Relaxed structures: BaSr2NiO4

Hydrostatic pressure was applied to BaSr2NiO4. The atoms and the lattice relaxed at each pressure.

BaSr2NiO4 (C2/c), at 2.5 GPa, spin-polarized, relaxed in HSE06:
{"group": "C2/c", "cell": {"a": 11.414, "b": 7.587, "c": 6.69, "beta": 117.65}, "sites": [["Ba", "4e", 0, 0.1695, 0.25], ["Ni", "4e", 0, 0.2455, 0.75], ["O", "4d", 0.25, 0.25, 0.5], ["O", "4e", 0, 0.4833, 0.75], ["O", "8f", 0.1299, 0.1307, 0.9872], ["Sr", "8f", 0.2078, 0.4581, 0.1649]]}

BaSr2NiO4 (C2/c), at 2.5 GPa, spin-polarized, relaxed in PBEsol:
{"group": "C2/c", "cell": {"a": 11.347, "b": 7.495, "c": 6.635, "beta": 117.92}, "sites": [["Ba", "4e", 0, 0.1667, 0.25], ["Ni", "4e", 0, 0.2458, 0.75], ["O", "4d", 0.25, 0.25, 0.5], ["O", "4e", 0, 0.4852, 0.75], ["O", "8f", 0.1312, 0.1316, 0.9892], ["Sr", "8f", 0.2065, 0.4573, 0.1637]]}

BaSr2NiO4 (C2/c), at 2.5 GPa, spin-polarized, relaxed in r2SCAN:
{"group": "C2/c", "cell": {"a": 11.447, "b": 7.568, "c": 6.689, "beta": 117.87}, "sites": [["Ba", "4e", 0, 0.168, 0.25], ["Ni", "4e", 0, 0.2455, 0.75], ["O", "4d", 0.25, 0.25, 0.5], ["O", "4e", 0, 0.4832, 0.75], ["O", "8f", 0.1306, 0.1321, 0.9875], ["Sr", "8f", 0.207, 0.4576, 0.1642]]}

BaSr2NiO4 (C2/c), at 5 GPa, spin-polarized, relaxed in HSE06:
{"group": "C2/c", "cell": {"a": 11.293, "b": 7.536, "c": 6.622, "beta": 117.39}, "sites": [["Ba", "4e", 0, 0.1689, 0.25], ["Ni", "4e", 0, 0.2455, 0.75], ["O", "4d", 0.25, 0.25, 0.5], ["O", "4e", 0, 0.4841, 0.75], ["O", "8f", 0.1305, 0.1307, 0.988], ["Sr", "8f", 0.2072, 0.4584, 0.1652]]}

BaSr2NiO4 (C2/c), at 5 GPa, spin-polarized, relaxed in PBEsol:
{"group": "C2/c", "cell": {"a": 11.232, "b": 7.446, "c": 6.57, "beta": 117.67}, "sites": [["Ba", "4e", 0, 0.166, 0.25], ["Ni", "4e", 0, 0.2458, 0.75], ["O", "4d", 0.25, 0.25, 0.5], ["O", "4e", 0, 0.4861, 0.75], ["O", "8f", 0.1319, 0.1316, 0.9901], ["Sr", "8f", 0.2059, 0.4577, 0.1638]]}

BaSr2NiO4 (C2/c), at 5 GPa, spin-polarized, relaxed in r2SCAN:
{"group": "C2/c", "cell": {"a": 11.329, "b": 7.517, "c": 6.623, "beta": 117.61}, "sites": [["Ba", "4e", 0, 0.1673, 0.25], ["Ni", "4e", 0, 0.2455, 0.75], ["O", "4d", 0.25, 0.25, 0.5], ["O", "4e", 0, 0.4841, 0.75], ["O", "8f", 0.1313, 0.1322, 0.9884], ["Sr", "8f", 0.2064, 0.458, 0.1644]]}

BaSr2NiO4 (C2/c), at 7.5 GPa, spin-polarized, relaxed in HSE06:
{"group": "C2/c", "cell": {"a": 11.19, "b": 7.488, "c": 6.562, "beta": 117.18}, "sites": [["Ba", "4e", 0, 0.1684, 0.25], ["Ni", "4e", 0, 0.2455, 0.75], ["O", "4d", 0.25, 0.25, 0.5], ["O", "4e", 0, 0.4848, 0.75], ["O", "8f", 0.1311, 0.1308, 0.9888], ["Sr", "8f", 0.2067, 0.4587, 0.1653]]}

BaSr2NiO4 (C2/c), at 7.5 GPa, spin-polarized, relaxed in PBEsol:
{"group": "C2/c", "cell": {"a": 11.132, "b": 7.401, "c": 6.512, "beta": 117.47}, "sites": [["Ba", "4e", 0, 0.1655, 0.25], ["Ni", "4e", 0, 0.2457, 0.75], ["O", "4d", 0.25, 0.25, 0.5], ["O", "4e", 0, 0.4869, 0.75], ["O", "8f", 0.1327, 0.1317, 0.991], ["Sr", "8f", 0.2054, 0.4581, 0.1638]]}

BaSr2NiO4 (C2/c), at 7.5 GPa, spin-polarized, relaxed in r2SCAN:
{"group": "C2/c", "cell": {"a": 11.228, "b": 7.471, "c": 6.564, "beta": 117.41}, "sites": [["Ba", "4e", 0, 0.1668, 0.25], ["Ni", "4e", 0, 0.2454, 0.75], ["O", "4d", 0.25, 0.25, 0.5], ["O", "4e", 0, 0.4848, 0.75], ["O", "8f", 0.132, 0.1323, 0.9892], ["Sr", "8f", 0.2059, 0.4584, 0.1645]]}
